Relaxed structures: Ti5Si

Films of Ti5Si with (100) faces were cut to different thicknesses. Each has the bulk's composition, and bare surfaces. The in-plane lattice was held at the bulk's, and all atoms relaxed.

Ti5Si (Cmmm), relaxed in r2SCAN+rVV10:
{"group": "Cmmm", "cell": {"a": 3.896, "b": 12.934, "c": 3.81}, "sites": [["Si", "2c", 0, 0.5, 0.5], ["Ti", "2a", 0, 0, 0], ["Ti", "4i", 0, 0.3423, 0], ["Ti", "4j", 0, 0.167, 0.5]]}

The (100) surface of Ti5Si (Cmmm), 3.9 Å film, relaxed in r2SCAN:
12
Lattice="12.965 0 0 0 3.8197 0 0 0 14.9577" pbc="T T F"
Ti 6.483 0 6.37
Ti 4.251 1.91 6.54
Ti 8.714 1.91 6.54
Ti 1.85 0 6.605
Ti 11.115 0 6.605
Si 0 1.91 6.87
Si 6.483 1.91 8.087
Ti 4.632 0 8.353
Ti 8.333 0 8.353
Ti 2.231 1.91 8.418
Ti 10.734 1.91 8.418
Ti 0 0 8.588

The (100) surface of Ti5Si (Cmmm), 3.9 Å film, relaxed in PBEsol:
12
Lattice="12.1692 0 0 0 3.9228 0 0 0 14.9577" pbc="T T F"
Ti 6.085 0 6.396
Ti 3.966 1.961 6.518
Ti 8.203 1.961 6.518
Ti 1.771 0 6.634
Ti 10.399 0 6.634
Si 0 1.961 6.886
Si 6.085 1.961 8.072
Ti 4.314 0 8.323
Ti 7.855 0 8.323
Ti 2.119 1.961 8.44
Ti 10.05 1.961 8.44
Ti 0 0 8.562

The (100) surface of Ti5Si (Cmmm), 3.9 Å film, relaxed in r2SCAN+rVV10:
12
Lattice="12.9342 0 0 0 3.8098 0 0 0 14.9577" pbc="T T F"
Ti 6.467 0 6.367
Ti 4.241 1.905 6.537
Ti 8.693 1.905 6.537
Ti 1.848 0 6.603
Ti 11.086 0 6.603
Si 0 1.905 6.869
Si 6.467 1.905 8.089
Ti 4.619 0 8.354
Ti 8.315 0 8.354
Ti 2.226 1.905 8.42
Ti 10.708 1.905 8.42
Ti 0 0 8.591

The (100) surface of Ti5Si (Cmmm), 5.9 Å film, relaxed in r2SCAN:
18
Lattice="12.965 0 0 0 3.8197 0 0 0 16.9153" pbc="T T F"
Ti 1.89 0 6.505
Ti 11.075 0 6.505
Ti 6.483 0 6.64
Si 0 1.91 6.578
Ti 4.35 1.91 6.608
Ti 8.615 1.91 6.608
Ti 0 0 8.458
Ti 4.505 0 8.458
Ti 8.46 0 8.458
Ti 2.216 1.91 8.458
Si 6.483 1.91 8.458
Ti 10.749 1.91 8.458
Ti 6.483 0 10.276
Si 0 1.91 10.338
Ti 4.35 1.91 10.307
Ti 8.615 1.91 10.307
Ti 1.89 0 10.41
Ti 11.075 0 10.41

The (100) surface of Ti5Si (Cmmm), 5.9 Å film, relaxed in PBEsol:
18
Lattice="12.1692 0 0 0 3.9228 0 0 0 16.9153" pbc="T T F"
Ti 1.813 0 6.515
Ti 10.356 0 6.515
Ti 6.085 0 6.644
Si 0 1.961 6.578
Ti 4.07 1.961 6.645
Ti 8.099 1.961 6.645
Ti 0 0 8.458
Ti 4.17 0 8.458
Ti 7.999 0 8.458
Ti 2.031 1.961 8.458
Si 6.085 1.961 8.458
Ti 10.138 1.961 8.458
Ti 6.085 0 10.272
Si 0 1.961 10.337
Ti 4.07 1.961 10.271
Ti 8.099 1.961 10.271
Ti 1.813 0 10.401
Ti 10.356 0 10.401

The (100) surface of Ti5Si (Cmmm), 5.9 Å film, relaxed in r2SCAN+rVV10:
18
Lattice="12.9342 0 0 0 3.8098 0 0 0 16.9153" pbc="T T F"
Ti 1.89 0 6.503
Ti 11.044 0 6.503
Ti 6.467 0 6.638
Si 0 1.905 6.578
Ti 4.338 1.905 6.607
Ti 8.596 1.905 6.607
Ti 0 0 8.458
Ti 4.493 0 8.458
Ti 8.441 0 8.458
Ti 2.21 1.905 8.458
Si 6.467 1.905 8.458
Ti 10.724 1.905 8.458
Ti 6.467 0 10.277
Si 0 1.905 10.337
Ti 4.338 1.905 10.308
Ti 8.596 1.905 10.308
Ti 1.89 0 10.413
Ti 11.044 0 10.413

The (100) surface of Ti5Si (Cmmm), 7.8 Å film, relaxed in r2SCAN:
24
Lattice="12.965 0 0 0 3.8197 0 0 0 18.873" pbc="T T F"
Ti 1.872 0 6.515
Ti 11.093 0 6.515
Ti 6.483 0 6.629
Si 0 1.91 6.623
Ti 4.328 1.91 6.596
Ti 8.638 1.91 6.596
Ti 4.449 0 8.436
Ti 8.516 0 8.436
Ti 2.173 1.91 8.412
Si 6.483 1.91 8.41
Ti 10.792 1.91 8.412
Ti 0 0 8.518
Ti 2.033 0 10.437
Ti 6.483 0 10.355
Ti 10.932 0 10.437
Si 0 1.91 10.463
Ti 4.309 1.91 10.461
Ti 8.656 1.91 10.461
Ti 0 0 12.244
Si 6.483 1.91 12.25
Ti 2.155 1.91 12.277
Ti 10.81 1.91 12.277
Ti 4.611 0 12.358
Ti 8.354 0 12.358

The (100) surface of Ti5Si (Cmmm), 7.8 Å film, relaxed in PBEsol:
24
Lattice="12.1692 0 0 0 3.9228 0 0 0 18.873" pbc="T T F"
Ti 1.79 0 6.528
Ti 10.379 0 6.528
Si 0 1.961 6.564
Ti 4.058 1.961 6.635
Ti 8.111 1.961 6.635
Ti 6.085 0 6.654
Ti 4.144 0 8.438
Ti 8.025 0 8.438
Ti 1.946 1.961 8.418
Si 6.085 1.961 8.413
Ti 10.223 1.961 8.418
Ti 0 0 8.505
Ti 1.94 0 10.435
Ti 6.085 0 10.368
Ti 10.229 0 10.435
Si 0 1.961 10.46
Ti 4.139 1.961 10.455
Ti 8.03 1.961 10.455
Ti 0 0 12.219
Ti 2.026 1.961 12.238
Ti 10.143 1.961 12.238
Ti 4.294 0 12.345
Ti 7.875 0 12.345
Si 6.085 1.961 12.309

The (100) surface of Ti5Si (Cmmm), 7.8 Å film, relaxed in r2SCAN+rVV10:
24
Lattice="12.9342 0 0 0 3.8098 0 0 0 18.873" pbc="T T F"
Ti 1.872 0 6.515
Ti 11.062 0 6.515
Ti 6.467 0 6.629
Si 0 1.905 6.624
Ti 4.316 1.905 6.596
Ti 8.618 1.905 6.596
Ti 4.439 0 8.438
Ti 8.495 0 8.438
Ti 2.169 1.905 8.415
Si 6.467 1.905 8.413
Ti 10.765 1.905 8.415
Ti 0 0 8.518
Ti 2.028 0 10.435
Ti 6.467 0 10.355
Ti 10.906 0 10.435
Si 0 1.905 10.46
Ti 4.298 1.905 10.458
Ti 8.636 1.905 10.458
Ti 0 0 12.244
Si 6.467 1.905 12.249
Ti 2.151 1.905 12.277
Ti 10.783 1.905 12.277
Ti 4.595 0 12.358
Ti 8.34 0 12.358

The (100) surface of Ti5Si (Cmmm), 9.8 Å film, relaxed in r2SCAN:
30
Lattice="12.965 0 0 0 3.8197 0 0 0 20.8307" pbc="T T F"
Ti 1.871 0 6.519
Ti 11.094 0 6.519
Ti 6.483 0 6.62
Si 0 1.91 6.633
Ti 4.358 1.91 6.6
Ti 8.607 1.91 6.6
Ti 2.209 1.91 8.401
Si 6.483 1.91 8.423
Ti 10.756 1.91 8.401
Ti 0 0 8.521
Ti 4.475 0 8.455
Ti 8.49 0 8.455
Ti 2.086 0 10.415
Ti 6.483 0 10.415
Ti 10.879 0 10.415
Si 0 1.91 10.415
Ti 4.385 1.91 10.415
Ti 8.58 1.91 10.415
Ti 0 0 12.31
Ti 4.475 0 12.376
Ti 8.49 0 12.376
Ti 2.209 1.91 12.43
Si 6.483 1.91 12.408
Ti 10.756 1.91 12.43
Ti 6.483 0 14.211
Si 0 1.91 14.198
Ti 4.358 1.91 14.231
Ti 8.607 1.91 14.231
Ti 1.871 0 14.311
Ti 11.094 0 14.311

The (100) surface of Ti5Si (Cmmm), 9.8 Å film, relaxed in PBEsol:
30
Lattice="12.1692 0 0 0 3.9228 0 0 0 20.8307" pbc="T T F"
Ti 1.792 0 6.56
Ti 6.085 0 6.588
Ti 10.377 0 6.56
Si 0 1.961 6.612
Ti 4.068 1.961 6.609
Ti 8.102 1.961 6.609
Ti 4.191 0 8.434
Ti 7.979 0 8.434
Ti 2.023 1.961 8.432
Si 6.085 1.961 8.378
Ti 10.146 1.961 8.432
Ti 0 0 8.534
Ti 2.045 0 10.415
Ti 6.085 0 10.415
Ti 10.124 0 10.415
Si 0 1.961 10.415
Ti 4.194 1.961 10.415
Ti 7.975 1.961 10.415
Ti 0 0 12.297
Ti 4.191 0 12.397
Ti 7.979 0 12.397
Ti 2.023 1.961 12.399
Ti 10.146 1.961 12.399
Si 6.085 1.961 12.452
Ti 6.085 0 14.242
Si 0 1.961 14.218
Ti 4.068 1.961 14.221
Ti 8.102 1.961 14.221
Ti 1.792 0 14.271
Ti 10.377 0 14.271

The (100) surface of Ti5Si (Cmmm), 9.8 Å film, relaxed in r2SCAN+rVV10:
30
Lattice="12.9342 0 0 0 3.8098 0 0 0 20.8307" pbc="T T F"
Ti 1.872 0 6.521
Ti 11.062 0 6.521
Ti 6.467 0 6.622
Si 0 1.905 6.636
Ti 4.346 1.905 6.601
Ti 8.588 1.905 6.601
Ti 2.203 1.905 8.405
Si 6.467 1.905 8.428
Ti 10.731 1.905 8.405
Ti 0 0 8.524
Ti 4.463 0 8.458
Ti 8.472 0 8.458
Ti 2.084 0 10.415
Ti 6.467 0 10.415
Ti 10.85 0 10.415
Si 0 1.905 10.415
Ti 4.37 1.905 10.415
Ti 8.564 1.905 10.415
Ti 0 0 12.307
Ti 4.463 0 12.372
Ti 8.472 0 12.372
Ti 2.203 1.905 12.426
Si 6.467 1.905 12.403
Ti 10.731 1.905 12.426
Ti 6.467 0 14.209
Si 0 1.905 14.195
Ti 4.346 1.905 14.229
Ti 8.588 1.905 14.229
Ti 1.872 0 14.31
Ti 11.062 0 14.31
